Relaxed structures: SrPb4Se5

In SrPb4Se5, a fraction x of the Se atoms was replaced by S. Every composition used one cell of 10 atoms with 5 of these sites, and the atoms and the lattice relaxed.

SrPb4Se5 (Immm), relaxed in PBEsol (GPAW):
{"group": "Immm", "cell": {"a": 4.33, "b": 6.116, "c": 21.666}, "sites": [["Pb", "4i", 0, 0, 0.2009], ["Pb", "4i", 0, 0, 0.3996], ["Se", "2d", 0, 0.5, 0], ["Se", "4j", 0, 0.5, 0.1993], ["Se", "4j", 0, 0.5, 0.3987], ["Sr", "2a", 0, 0, 0]]}

SrPb4Se5 (Immm), relaxed in BEEF-vdW (VASP):
{"group": "Immm", "cell": {"a": 4.453, "b": 6.289, "c": 22.26}, "sites": [["Pb", "4i", 0, 0, 0.2002], ["Pb", "4i", 0, 0, 0.3995], ["Se", "2d", 0, 0.5, 0], ["Se", "4j", 0, 0.5, 0.1998], ["Se", "4j", 0, 0.5, 0.3998], ["Sr", "2a", 0, 0, 0]]}

SrPb4Se4S (Immm), relaxed in PBEsol (GPAW):
{"group": "Immm", "cell": {"a": 4.303, "b": 6.072, "c": 21.513}, "sites": [["Pb", "4i", 0, 0, 0.2021], ["Pb", "4i", 0, 0, 0.4038], ["S", "2d", 0, 0.5, 0], ["Se", "4j", 0, 0.5, 0.1973], ["Se", "4j", 0, 0.5, 0.3988], ["Sr", "2a", 0, 0, 0]]}

SrPb4Se4S (Immm), relaxed in BEEF-vdW (VASP):
{"group": "Immm", "cell": {"a": 4.422, "b": 6.24, "c": 22.1}, "sites": [["Pb", "4i", 0, 0, 0.2014], ["Pb", "4i", 0, 0, 0.4037], ["S", "2d", 0, 0.5, 0], ["Se", "4j", 0, 0.5, 0.1979], ["Se", "4j", 0, 0.5, 0.4], ["Sr", "2a", 0, 0, 0]]}

SrPb4Se2S3 (Immm), relaxed in PBEsol (GPAW):
{"group": "Immm", "cell": {"a": 4.246, "b": 5.993, "c": 21.226}, "sites": [["Pb", "4i", 0, 0, 0.2059], ["Pb", "4i", 0, 0, 0.4007], ["S", "2d", 0, 0.5, 0], ["S", "4j", 0, 0.5, 0.1976], ["Se", "4j", 0, 0.5, 0.3968], ["Sr", "2a", 0, 0, 0]]}

SrPb4Se2S3 (Immm), relaxed in BEEF-vdW (VASP):
{"group": "Immm", "cell": {"a": 4.36, "b": 6.152, "c": 21.784}, "sites": [["Pb", "4i", 0, 0, 0.2054], ["Pb", "4i", 0, 0, 0.4005], ["S", "2d", 0, 0.5, 0], ["S", "4j", 0, 0.5, 0.1984], ["Se", "4j", 0, 0.5, 0.3979], ["Sr", "2a", 0, 0, 0]]}

SrPb4SeS4 (Imm2), relaxed in PBEsol (GPAW):
{"group": "Imm2", "cell": {"a": 4.21, "b": 5.957, "c": 21.075}, "sites": [["Pb", "2a", 0, 0, 0.1966], ["Pb", "2a", 0, 0, 0.4038], ["Pb", "2a", 0, 0, 0.6014], ["Pb", "2a", 0, 0, 0.7994], ["S", "2b", 0, 0.5, 0.0019], ["S", "2b", 0, 0.5, 0.1994], ["S", "2b", 0, 0.5, 0.3998], ["S", "2b", 0, 0.5, 0.5983], ["Se", "2b", 0, 0.5, 0.8004], ["Sr", "2a", 0, 0, 0.999]]}

SrPb4SeS4 (Imm2), relaxed in BEEF-vdW (VASP):
{"group": "Imm2", "cell": {"a": 4.32, "b": 6.112, "c": 21.61}, "sites": [["Pb", "2a", 0, 0, 0.1961], ["Pb", "2a", 0, 0, 0.404], ["Pb", "2a", 0, 0, 0.6016], ["Pb", "2a", 0, 0, 0.8002], ["S", "2b", 0, 0.5, 0.0016], ["S", "2b", 0, 0.5, 0.1994], ["S", "2b", 0, 0.5, 0.401], ["S", "2b", 0, 0.5, 0.5973], ["Se", "2b", 0, 0.5, 0.7998], ["Sr", "2a", 0, 0, 0.9991]]}

SrPb4S5 (Immm), relaxed in PBEsol (GPAW):
{"group": "Immm", "cell": {"a": 4.184, "b": 5.911, "c": 20.929}, "sites": [["Pb", "4i", 0, 0, 0.2006], ["Pb", "4i", 0, 0, 0.3997], ["S", "2d", 0, 0.5, 0], ["S", "4j", 0, 0.5, 0.1996], ["S", "4j", 0, 0.5, 0.3996], ["Sr", "2a", 0, 0, 0]]}

SrPb4S5 (Immm), relaxed in BEEF-vdW (VASP):
{"group": "Immm", "cell": {"a": 4.291, "b": 6.061, "c": 21.446}, "sites": [["Pb", "4i", 0, 0, 0.2001], ["Pb", "4i", 0, 0, 0.3996], ["S", "2d", 0, 0.5, 0], ["S", "4j", 0, 0.5, 0.2], ["S", "4j", 0, 0.5, 0.4007], ["Sr", "2a", 0, 0, 0]]}
